Relaxed structures: PdAu3

The outermost plane of Au on both faces of a (111) film of PdAu3 was replaced by Fe, Cu or Cd. The film has 16 atoms in its cell. They relaxed, at the in-plane lattice that an earlier step gave it.

A (111) film of PdAu3, about 9 Å thick, relaxed in PBEsol (VASP):
16
Lattice="5.6963 0 0 -2.8481 4.9331 0 0 0 19.9769" pbc="T T F"
Au 1.432 0.827 6.494
Au 4.264 0.827 6.494
Au 2.848 3.279 6.494
Pd 0 3.289 6.563
Au 0 1.639 8.833
Pd 2.848 1.644 8.829
Au -1.429 4.114 8.833
Au 1.429 4.114 8.833
Pd 0 0 11.148
Au 2.848 0.006 11.144
Au 1.429 2.464 11.144
Au 4.267 2.464 11.144
Pd 0 3.289 13.414
Au 1.416 0.818 13.483
Au 4.28 0.818 13.483
Au 2.848 3.298 13.483

A (111) film of PdAu3, about 9 Å thick, with Fe for the outermost Au, spin-polarized, relaxed in PBEsol (VASP):
16
Lattice="5.6963 0 0 -2.8481 4.9331 0 0 0 19.987" pbc="T T F"
Pd 0 3.289 6.565
Fe 1.67 0.964 6.744
Fe 4.026 0.964 6.744
Fe 2.848 3.004 6.744
Au 0 1.633 8.746
Au -1.434 4.116 8.746
Au 1.434 4.116 8.746
Pd 2.848 1.644 8.966
Pd 0 0 11.021
Au 2.848 0.011 11.241
Au 1.434 2.461 11.241
Au 4.263 2.461 11.241
Fe 1.178 0.68 13.243
Fe 4.519 0.68 13.243
Fe 2.848 3.573 13.243
Pd 0 3.289 13.422

A (111) film of PdAu3, about 9 Å thick, with Cu for the outermost Au, relaxed in PBEsol (VASP):
16
Lattice="5.6963 0 0 -2.8481 4.9331 0 0 0 19.987" pbc="T T F"
Pd 0 3.289 6.62
Cu 1.551 0.895 6.791
Cu 4.145 0.895 6.791
Cu 2.848 3.142 6.791
Au 0 1.634 8.793
Au -1.433 4.116 8.793
Au 1.433 4.116 8.793
Pd 2.848 1.644 8.897
Pd 0 0 11.09
Au 2.848 0.01 11.194
Au 1.433 2.461 11.194
Au 4.263 2.461 11.194
Cu 1.297 0.749 13.196
Cu 4.399 0.749 13.196
Cu 2.848 3.435 13.196
Pd 0 3.289 13.367

A (111) film of PdAu3, about 9 Å thick, with Cd for the outermost Au, relaxed in PBEsol (VASP):
16
Lattice="5.6963 0 0 -2.8481 4.9331 0 0 0 19.987" pbc="T T F"
Cd 1.426 0.823 6.352
Cd 4.27 0.823 6.352
Cd 2.848 3.287 6.352
Pd 0 3.289 6.628
Au 0 1.626 8.836
Pd 2.848 1.644 8.766
Au -1.44 4.12 8.836
Au 1.44 4.12 8.836
Pd 0 0 11.221
Au 2.848 0.019 11.151
Au 1.44 2.457 11.151
Au 4.256 2.457 11.151
Pd 0 3.289 13.359
Cd 1.422 0.821 13.635
Cd 4.274 0.821 13.635
Cd 2.848 3.291 13.635
